Relaxed structures: Rb2KTeH

One point defect at a time was put into Rb2KTeH: H vacancy; Te vacancy; K interstitial. The perfect cell has 40 atoms. Its lattice was held, and the atoms relaxed.

A neutral H vacancy in Rb2KTeH (P4/mmm), 40-atom cell, spin-polarized, relaxed in r2SCAN:
{"group": "I4/mmm", "cell": {"a": 11.13, "c": 21.803}, "sites": [["H", "2b", 0, 0, 0.5], ["H", "4c", 0, 0.5, 0], ["H", "4d", 0, 0.5, 0.25], ["H", "4e", 0, 0, 0.2517], ["K", "4e", 0, 0, 0.1296], ["K", "4e", 0, 0, 0.3754], ["K", "8g", 0, 0.5, 0.1251], ["Rb", "8i", 0, 0.2524, 0], ["Rb", "8j", 0, 0.2498, 0.5], ["Rb", "16n", 0, 0.2503, 0.2507], ["Te", "16m", 0.2496, 0.2496, 0.3748]]}

A neutral H vacancy in Rb2KTeH (P4/mmm), 40-atom cell, spin-polarized, relaxed in PBEsol:
{"group": "I4/mmm", "cell": {"a": 11.006, "c": 21.502}, "sites": [["H", "2b", 0, 0, 0.5], ["H", "4c", 0, 0.5, 0], ["H", "4d", 0, 0.5, 0.25], ["H", "4e", 0, 0, 0.2518], ["K", "4e", 0, 0, 0.1297], ["K", "4e", 0, 0, 0.3754], ["K", "8g", 0, 0.5, 0.1252], ["Rb", "8i", 0, 0.2527, 0], ["Rb", "8j", 0, 0.2497, 0.5], ["Rb", "16n", 0, 0.2503, 0.2508], ["Te", "16m", 0.2498, 0.2498, 0.3749]]}

A neutral Te vacancy in Rb2KTeH (P4/mmm), 40-atom cell, relaxed in r2SCAN:
{"group": "I4/mmm", "cell": {"a": 11.13, "c": 21.803}, "sites": [["H", "16m", 0.2488, 0.2488, 0.1257], ["K", "8f", 0.25, 0.25, 0.25], ["K", "8h", 0.24, 0.24, 0], ["Rb", "16n", 0, 0.2504, 0.1268], ["Rb", "16n", 0, 0.2532, 0.3751], ["Te", "2a", 0, 0, 0], ["Te", "4c", 0, 0.5, 0], ["Te", "4d", 0, 0.5, 0.25], ["Te", "4e", 0, 0, 0.2504]]}

A neutral Te vacancy in Rb2KTeH (P4/mmm), 40-atom cell, relaxed in PBEsol:
{"group": "I4/mmm", "cell": {"a": 11.006, "c": 21.502}, "sites": [["H", "16m", 0.2488, 0.2488, 0.1257], ["K", "8f", 0.25, 0.25, 0.25], ["K", "8h", 0.2401, 0.2401, 0], ["Rb", "16n", 0, 0.2502, 0.1269], ["Rb", "16n", 0, 0.2536, 0.375], ["Te", "2a", 0, 0, 0], ["Te", "4c", 0, 0.5, 0], ["Te", "4d", 0, 0.5, 0.25], ["Te", "4e", 0, 0, 0.2504]]}

A neutral K interstitial in Rb2KTeH (P4/mmm), 40-atom cell, relaxed in r2SCAN:
{"group": "I4/mmm", "cell": {"a": 11.13, "c": 21.803}, "sites": [["H", "8f", 0.25, 0.25, 0.25], ["H", "8h", 0.2401, 0.2401, 0.5], ["K", "2b", 0, 0, 0.5], ["K", "16m", 0.2355, 0.2355, 0.3727], ["Rb", "8i", 0, 0.2349, 0], ["Rb", "8j", 0, 0.3059, 0.5], ["Rb", "16n", 0, 0.2502, 0.2406], ["Te", "4e", 0, 0, 0.1203], ["Te", "4e", 0, 0, 0.3542], ["Te", "8g", 0, 0.5, 0.1282]]}

A neutral K interstitial in Rb2KTeH (P4/mmm), 40-atom cell, relaxed in PBEsol:
{"group": "I4/mmm", "cell": {"a": 11.006, "c": 21.502}, "sites": [["H", "8f", 0.25, 0.25, 0.25], ["H", "8h", 0.2394, 0.2394, 0.5], ["K", "2b", 0, 0, 0.5], ["K", "16m", 0.2342, 0.2342, 0.3728], ["Rb", "8i", 0, 0.2342, 0], ["Rb", "8j", 0, 0.3075, 0.5], ["Rb", "16n", 0, 0.2501, 0.2399], ["Te", "4e", 0, 0, 0.1201], ["Te", "4e", 0, 0, 0.3532], ["Te", "8g", 0, 0.5, 0.1285]]}
